Relaxed structures: LuAuGe

A uniaxial stress strained LuAuGe along [1-100]. Positive strain is tensile. The atoms and the rest of the lattice relaxed, so that the only stress is the imposed one.

LuAuGe (P63mc), -2% uniaxial strain along [1-100], relaxed in PBEsol:
{"group": "Cmc2_1", "cell": {"a": 4.429, "b": 7.436, "c": 7.054}, "sites": [["Au", "4a", 0, 0.3318, 0.7959], ["Ge", "4a", 0, 0.3315, 0.2049], ["Lu", "4a", 0, 0.0054, 0.4988]]}

LuAuGe (P63mc), -2% uniaxial strain along [1-100], relaxed in r2SCAN:
{"group": "Cmc2_1", "cell": {"a": 4.442, "b": 7.459, "c": 7.184}, "sites": [["Au", "4a", 0, 0.3315, 0.7969], ["Ge", "4a", 0, 0.3315, 0.2034], ["Lu", "4a", 0, 0.0057, 0.4993]]}

LuAuGe (P63mc), -1% uniaxial strain along [1-100], relaxed in PBEsol:
{"group": "Cmc2_1", "cell": {"a": 4.405, "b": 7.512, "c": 7.037}, "sites": [["Au", "4a", 0, 0.3325, 0.796], ["Ge", "4a", 0, 0.3324, 0.205], ["Lu", "4a", 0, 0.0027, 0.4986]]}

LuAuGe (P63mc), -1% uniaxial strain along [1-100], relaxed in r2SCAN:
{"group": "Cmc2_1", "cell": {"a": 4.418, "b": 7.535, "c": 7.168}, "sites": [["Au", "4a", 0, 0.3324, 0.7971], ["Ge", "4a", 0, 0.3325, 0.2034], ["Lu", "4a", 0, 0.0028, 0.4991]]}

LuAuGe (P63mc), +1% uniaxial strain along [1-100], relaxed in PBEsol:
{"group": "Cmc2_1", "cell": {"a": 4.357, "b": 7.664, "c": 7.011}, "sites": [["Au", "4a", 0, 0.3342, 0.2965], ["Ge", "4a", 0, 0.3342, 0.705], ["Lu", "4a", 0, 0.0027, 0.4981]]}

LuAuGe (P63mc), +1% uniaxial strain along [1-100], relaxed in r2SCAN:
{"group": "Cmc2_1", "cell": {"a": 4.371, "b": 7.687, "c": 7.139}, "sites": [["Au", "4a", 0, 0.3343, 0.2979], ["Ge", "4a", 0, 0.3342, 0.7031], ["Lu", "4a", 0, 0.0029, 0.4986]]}

LuAuGe (P63mc), +2% uniaxial strain along [1-100], relaxed in PBEsol:
{"group": "Cmc2_1", "cell": {"a": 4.334, "b": 7.74, "c": 7.0}, "sites": [["Au", "4a", 0, 0.335, 0.2968], ["Ge", "4a", 0, 0.3351, 0.7049], ["Lu", "4a", 0, 0.0055, 0.4979]]}

LuAuGe (P63mc), +2% uniaxial strain along [1-100], relaxed in r2SCAN:
{"group": "Cmc2_1", "cell": {"a": 4.348, "b": 7.763, "c": 7.128}, "sites": [["Au", "4a", 0, 0.3353, 0.2983], ["Ge", "4a", 0, 0.335, 0.703], ["Lu", "4a", 0, 0.0058, 0.4983]]}

LuAuGe (P63mc), +2% uniaxial strain along [1-100], other dimensions held, relaxed in PBEsol:
{"group": "Cmc2_1", "cell": {"a": 4.381, "b": 7.74, "c": 7.023}, "sites": [["Au", "4a", 0, 0.3344, 0.2976], ["Ge", "4a", 0, 0.3345, 0.7047], ["Lu", "4a", 0, 0.0035, 0.4972]]}

LuAuGe (P63mc), +2% uniaxial strain along [1-100], other dimensions held, relaxed in r2SCAN:
{"group": "Cmc2_1", "cell": {"a": 4.394, "b": 7.763, "c": 7.153}, "sites": [["Au", "4a", 0, 0.3346, 0.2992], ["Ge", "4a", 0, 0.3344, 0.7027], ["Lu", "4a", 0, 0.0038, 0.4977]]}
